Computed properties of BaNa6Sb (R-3m)

This crystal was modelled from CsNa6Sb (R-3m; itself made from CsK3 by substitution) by replacing Cs by Ba.

VASP relaxed the cell in PBEsol, with PBE PAW potentials (Na_pv, Sb, Ba_sv_GW), a 520 eV cutoff, Gaussian smearing of 0.1 eV. That geometry also served for LAK (VASP). A copy was also relaxed with the machine-learned potential PET-OMat-S.

Computing times, on virtual CPUs of a shared Intel Xeon server
Method | k-points | One run
PBEsol (VASP) | 8×8×8 | 3 min on 4 CPUs
LAK (VASP) | 8×8×8 | 34 min on 4 CPUs
PET-OMat-S | n/a | under 1 s on 1 CPU
One run is the wall time to compute the 8-atom cell from scratch, at fixed geometry with those k-points, plus any analysis of its bands, orbitals and charges, which differs between methods.

A machine-learned potential finds that this structure, once disturbed, distorts and gains at least 32 meV per atom. The density of states is a broadened average over interpolated bands, and can be 20% or more from the value at the Fermi level itself.

The crystal is trigonal (R-3m). Its primitive cell in extended XYZ format, in Å:
8
Lattice="-5.3641 0 0 2.6821 -4.6455 0 2.6821 1.5485 11.6212" pbc="T T T"
Na -2.682 -1.548 2.606
Na 0 0 4.867
Na 0 -3.097 3.41
Na 0 -3.097 6.754
Na 2.682 -1.548 9.015
Na 0 0 8.211
Sb 2.682 -1.548 5.811
Ba 0 0 0

Formation energy (eV/atom): PBEsol gives −0.113, PET-OMat-S gives −0.123
Volume per atom (Å³): PBEsol gives 36.20, PET-OMat-S gives 37.59
Bulk modulus (GPa): PET-OMat-S gives 11
Density of states at E_F (states/eV per atom): PBEsol gives 0.57, LAK gives 0.45

It has no band gap in PBEsol.

At 0 K, PET-OMat-S finds it unstable, with imaginary vibration at the zone centre (down to 31i cm⁻¹).